Relaxed structures: RuPtS4

Hydrostatic pressure was applied to RuPtS4. The atoms and the lattice relaxed at each pressure.

RuPtS4 (Cmmm), unstable to distortion according to a learned potential, relaxed in PBE (CP2K):
{"group": "Cmmm", "cell": {"a": 7.637, "b": 7.687, "c": 3.733}, "sites": [["Pt", "2a", 0, 0, 0], ["Ru", "2c", 0, 0.5, 0.5], ["S", "4g", 0.189, 0.5, 0], ["S", "4j", 0, 0.1965, 0.5]]}

RuPtS4 (Cmmm), at 3 GPa, relaxed in PBEsol (VASP):
{"group": "Cmmm", "cell": {"a": 7.44, "b": 7.485, "c": 3.695}, "sites": [["Pt", "2a", 0, 0, 0], ["Ru", "2c", 0, 0.5, 0.5], ["S", "4g", 0.1883, 0.5, 0], ["S", "4j", 0, 0.1952, 0.5]]}

RuPtS4 (Cmmm), at 3 GPa, relaxed in PBE (CP2K):
{"group": "Cmmm", "cell": {"a": 7.568, "b": 7.618, "c": 3.717}, "sites": [["Pt", "2a", 0, 0, 0], ["Ru", "2c", 0, 0.5, 0.5], ["S", "4g", 0.1892, 0.5, 0], ["S", "4j", 0, 0.1965, 0.5]]}

RuPtS4 (Cmmm), at 6 GPa, relaxed in PBEsol (VASP):
{"group": "Cmmm", "cell": {"a": 7.387, "b": 7.426, "c": 3.683}, "sites": [["Pt", "2a", 0, 0, 0], ["Ru", "2c", 0, 0.5, 0.5], ["S", "4g", 0.1882, 0.5, 0], ["S", "4j", 0, 0.1951, 0.5]]}

RuPtS4 (Cmmm), at 6 GPa, relaxed in PBE (CP2K):
{"group": "Cmmm", "cell": {"a": 7.507, "b": 7.556, "c": 3.703}, "sites": [["Pt", "2a", 0, 0, 0], ["Ru", "2c", 0, 0.5, 0.5], ["S", "4g", 0.1893, 0.5, 0], ["S", "4j", 0, 0.1964, 0.5]]}

RuPtS4 (Cmmm), at 9 GPa, relaxed in PBEsol (VASP):
{"group": "Cmmm", "cell": {"a": 7.338, "b": 7.372, "c": 3.672}, "sites": [["Pt", "2a", 0, 0, 0], ["Ru", "2c", 0, 0.5, 0.5], ["S", "4g", 0.1881, 0.5, 0], ["S", "4j", 0, 0.1949, 0.5]]}

RuPtS4 (Cmmm), at 9 GPa, relaxed in PBE (CP2K):
{"group": "Cmmm", "cell": {"a": 7.453, "b": 7.499, "c": 3.689}, "sites": [["Pt", "2a", 0, 0, 0], ["Ru", "2c", 0, 0.5, 0.5], ["S", "4g", 0.1893, 0.5, 0], ["S", "4j", 0, 0.1963, 0.5]]}
